Relaxed structures: Ga2BP3

One point defect at a time was put into Ga2BP3: B vacancy (site 1 of 2); B vacancy (site 2 of 2); Ga vacancy (site 4 of 4). The perfect cell has 48 atoms. Its lattice was held, and the atoms relaxed.

Ga2BP3 (P3m1), relaxed in r2SCAN:
{"group": "P3m1", "cell": {"a": 3.648, "c": 18.068}, "sites": [["B", "1a", 0, 0, 0.0027], ["B", "1b", "1/3", "2/3", 0.3242], ["Ga", "1a", 0, 0, 0.488], ["Ga", "1b", "1/3", "2/3", 0.8448], ["Ga", "1c", "2/3", "1/3", 0.1663], ["Ga", "1c", "2/3", "1/3", 0.6666], ["P", "1a", 0, 0, 0.358], ["P", "1a", 0, 0, 0.8941], ["P", "1b", "1/3", "2/3", 0.2156], ["P", "1b", "1/3", "2/3", 0.7158], ["P", "1c", "2/3", "1/3", 0.0365], ["P", "1c", "2/3", "1/3", 0.5373]]}

Ga2BP3 (P3m1), relaxed in PBEsol:
{"group": "P3m1", "cell": {"a": 3.63, "c": 18.04}, "sites": [["B", "1a", 0, 0, 0.0034], ["B", "1b", "1/3", "2/3", 0.3244], ["Ga", "1a", 0, 0, 0.4872], ["Ga", "1b", "1/3", "2/3", 0.845], ["Ga", "1c", "2/3", "1/3", 0.166], ["Ga", "1c", "2/3", "1/3", 0.6663], ["P", "1a", 0, 0, 0.3573], ["P", "1a", 0, 0, 0.8949], ["P", "1b", "1/3", "2/3", 0.216], ["P", "1b", "1/3", "2/3", 0.7161], ["P", "1c", "2/3", "1/3", 0.0362], ["P", "1c", "2/3", "1/3", 0.5372]]}

A neutral B vacancy (site 1 of 2) in Ga2BP3 (P3m1), 48-atom cell, spin-polarized, relaxed in r2SCAN:
{"group": "P3m1", "cell": {"a": 7.297, "c": 18.068}, "sites": [["B", "1c", "2/3", "1/3", 0.6749], ["B", "3d", 0.1665, 0.333, 0.678], ["B", "3d", 0.5081, 0.0163, 0.0005], ["Ga", "1a", 0, 0, 0.5139], ["Ga", "1b", "1/3", "2/3", 0.3267], ["Ga", "1b", "1/3", "2/3", 0.8371], ["Ga", "1c", "2/3", "1/3", 0.1592], ["Ga", "3d", 0.0034, 0.5017, 0.5116], ["Ga", "3d", 0.1563, 0.3126, 0.1497], ["Ga", "3d", 0.3303, 0.1652, 0.3341], ["Ga", "3d", 0.3364, 0.1682, 0.837], ["P", "1a", 0, 0, 0.074], ["P", "1a", 0, 0, 0.6442], ["P", "1b", "1/3", "2/3", 0.4583], ["P", "1b", "1/3", "2/3", 0.9663], ["P", "1c", "2/3", "1/3", 0.2876], ["P", "1c", "2/3", "1/3", 0.7829], ["P", "3d", 0.0019, 0.5009, 0.6426], ["P", "3d", 0.1639, 0.3278, 0.2804], ["P", "3d", 0.1666, 0.3332, 0.7872], ["P", "3d", 0.3322, 0.1661, 0.4637], ["P", "3d", 0.3669, 0.1834, 0.9665], ["P", "3d", 0.5008, 0.0016, 0.1081]]}

A neutral B vacancy (site 1 of 2) in Ga2BP3 (P3m1), 48-atom cell, spin-polarized, relaxed in PBEsol:
{"group": "P3m1", "cell": {"a": 7.26, "c": 18.04}, "sites": [["B", "1c", "2/3", "1/3", 0.6755], ["B", "3d", 0.1665, 0.333, 0.6783], ["B", "3d", 0.5073, 0.0147, 0.0002], ["Ga", "1a", 0, 0, 0.5151], ["Ga", "1b", "1/3", "2/3", 0.3252], ["Ga", "1b", "1/3", "2/3", 0.8379], ["Ga", "1c", "2/3", "1/3", 0.1592], ["Ga", "3d", 0.0043, 0.5021, 0.5126], ["Ga", "3d", 0.1527, 0.3053, 0.1482], ["Ga", "3d", 0.3298, 0.1649, 0.3345], ["Ga", "3d", 0.3355, 0.1677, 0.8383], ["P", "1a", 0, 0, 0.0611], ["P", "1a", 0, 0, 0.6454], ["P", "1b", "1/3", "2/3", 0.4574], ["P", "1b", "1/3", "2/3", 0.9673], ["P", "1c", "2/3", "1/3", 0.2876], ["P", "1c", "2/3", "1/3", 0.784], ["P", "3d", 0.0019, 0.501, 0.6438], ["P", "3d", 0.1631, 0.3261, 0.279], ["P", "3d", 0.1665, 0.333, 0.7874], ["P", "3d", 0.3322, 0.1661, 0.464], ["P", "3d", 0.3615, 0.1807, 0.9684], ["P", "3d", 0.5004, 0.0008, 0.1078]]}

A neutral B vacancy (site 2 of 2) in Ga2BP3 (P3m1), 48-atom cell, spin-polarized, relaxed in r2SCAN:
{"group": "P3m1", "cell": {"a": 7.297, "c": 18.068}, "sites": [["B", "1b", "1/3", "2/3", 0.9932], ["B", "3d", 0.3308, 0.1654, 0.9973], ["B", "3d", 0.5075, 0.015, 0.6791], ["Ga", "1a", 0, 0, 0.1568], ["Ga", "1b", "1/3", "2/3", 0.5153], ["Ga", "1c", "2/3", "1/3", 0.3312], ["Ga", "1c", "2/3", "1/3", 0.8364], ["Ga", "3d", 0.002, 0.501, 0.1545], ["Ga", "3d", 0.1566, 0.3133, 0.8292], ["Ga", "3d", 0.1668, 0.3335, 0.3356], ["Ga", "3d", 0.3375, 0.1688, 0.515], ["P", "1a", 0, 0, 0.2862], ["P", "1a", 0, 0, 0.7545], ["P", "1b", "1/3", "2/3", 0.1023], ["P", "1b", "1/3", "2/3", 0.6447], ["P", "1c", "2/3", "1/3", 0.4603], ["P", "1c", "2/3", "1/3", 0.965], ["P", "3d", 0.0026, 0.5013, 0.2841], ["P", "3d", 0.164, 0.328, 0.9611], ["P", "3d", 0.1664, 0.3329, 0.4658], ["P", "3d", 0.332, 0.166, 0.1062], ["P", "3d", 0.3682, 0.1841, 0.6448], ["P", "3d", 0.5003, 0.0007, 0.7867]]}

A neutral B vacancy (site 2 of 2) in Ga2BP3 (P3m1), 48-atom cell, spin-polarized, relaxed in PBEsol:
{"group": "P3m1", "cell": {"a": 7.26, "c": 18.04}, "sites": [["B", "1b", "1/3", "2/3", 0.9916], ["B", "3d", 0.3307, 0.1654, 0.9966], ["B", "3d", 0.5068, 0.0135, 0.6791], ["Ga", "1a", 0, 0, 0.1569], ["Ga", "1b", "1/3", "2/3", 0.5164], ["Ga", "1c", "2/3", "1/3", 0.3328], ["Ga", "1c", "2/3", "1/3", 0.8365], ["Ga", "3d", 0.0022, 0.5011, 0.1545], ["Ga", "3d", 0.153, 0.3061, 0.8283], ["Ga", "3d", 0.1668, 0.3336, 0.3363], ["Ga", "3d", 0.3361, 0.1681, 0.517], ["P", "1a", 0, 0, 0.2862], ["P", "1a", 0, 0, 0.7418], ["P", "1b", "1/3", "2/3", 0.1008], ["P", "1b", "1/3", "2/3", 0.646], ["P", "1c", "2/3", "1/3", 0.4624], ["P", "1c", "2/3", "1/3", 0.9653], ["P", "3d", 0.0004, 0.5002, 0.7866], ["P", "3d", 0.0024, 0.5012, 0.2841], ["P", "3d", 0.1634, 0.3269, 0.9608], ["P", "3d", 0.1663, 0.3326, 0.4664], ["P", "3d", 0.3318, 0.1659, 0.1054], ["P", "3d", 0.3617, 0.1809, 0.6474]]}

A neutral Ga vacancy (site 4 of 4) in Ga2BP3 (P3m1), 48-atom cell, spin-polarized, relaxed in r2SCAN:
{"group": "P3m1", "cell": {"a": 7.297, "c": 18.068}, "sites": [["B", "1b", "1/3", "2/3", 0.6761], ["B", "1c", "2/3", "1/3", 0.9961], ["B", "3d", 0.1673, 0.3345, 0.9953], ["B", "3d", 0.3296, 0.1648, 0.6789], ["Ga", "1a", 0, 0, 0.3335], ["Ga", "1b", "1/3", "2/3", 0.1544], ["Ga", "1c", "2/3", "1/3", 0.5148], ["Ga", "3d", 0.1668, 0.3335, 0.5126], ["Ga", "3d", 0.3336, 0.1668, 0.1545], ["Ga", "3d", 0.5002, 0.0004, 0.3337], ["Ga", "3d", 0.5026, 0.0051, 0.8308], ["P", "1a", 0, 0, 0.4625], ["P", "1a", 0, 0, 0.9671], ["P", "1b", "1/3", "2/3", 0.2839], ["P", "1b", "1/3", "2/3", 0.7843], ["P", "1c", "2/3", "1/3", 0.1048], ["P", "1c", "2/3", "1/3", 0.6453], ["P", "3d", 0.1664, 0.3328, 0.1046], ["P", "3d", 0.1666, 0.3332, 0.6425], ["P", "3d", 0.3037, 0.1518, 0.7866], ["P", "3d", 0.3334, 0.1667, 0.2836], ["P", "3d", 0.5001, 0.0001, 0.9616], ["P", "3d", 0.5006, 0.0011, 0.4629]]}

A neutral Ga vacancy (site 4 of 4) in Ga2BP3 (P3m1), 48-atom cell, spin-polarized, relaxed in PBEsol:
{"group": "P3m1", "cell": {"a": 7.26, "c": 18.04}, "sites": [["B", "1b", "1/3", "2/3", 0.6762], ["B", "1c", "2/3", "1/3", 0.995], ["B", "3d", 0.1653, 0.3306, 0.994], ["B", "3d", 0.3285, 0.1642, 0.6794], ["Ga", "1a", 0, 0, 0.3338], ["Ga", "1b", "1/3", "2/3", 0.1541], ["Ga", "1c", "2/3", "1/3", 0.5171], ["Ga", "3d", 0.1668, 0.3336, 0.5137], ["Ga", "3d", 0.333, 0.1665, 0.1539], ["Ga", "3d", 0.5003, 0.0005, 0.3343], ["Ga", "3d", 0.5039, 0.0078, 0.8308], ["P", "1a", 0, 0, 0.4627], ["P", "1a", 0, 0, 0.963], ["P", "1b", "1/3", "2/3", 0.2836], ["P", "1b", "1/3", "2/3", 0.7844], ["P", "1c", "2/3", "1/3", 0.1036], ["P", "1c", "2/3", "1/3", 0.6478], ["P", "3d", 0.1665, 0.3329, 0.6435], ["P", "3d", 0.1665, 0.333, 0.1031], ["P", "3d", 0.2929, 0.1464, 0.7873], ["P", "3d", 0.3335, 0.1667, 0.283], ["P", "3d", 0.5003, 0.0006, 0.9617], ["P", "3d", 0.501, 0.002, 0.4634]]}
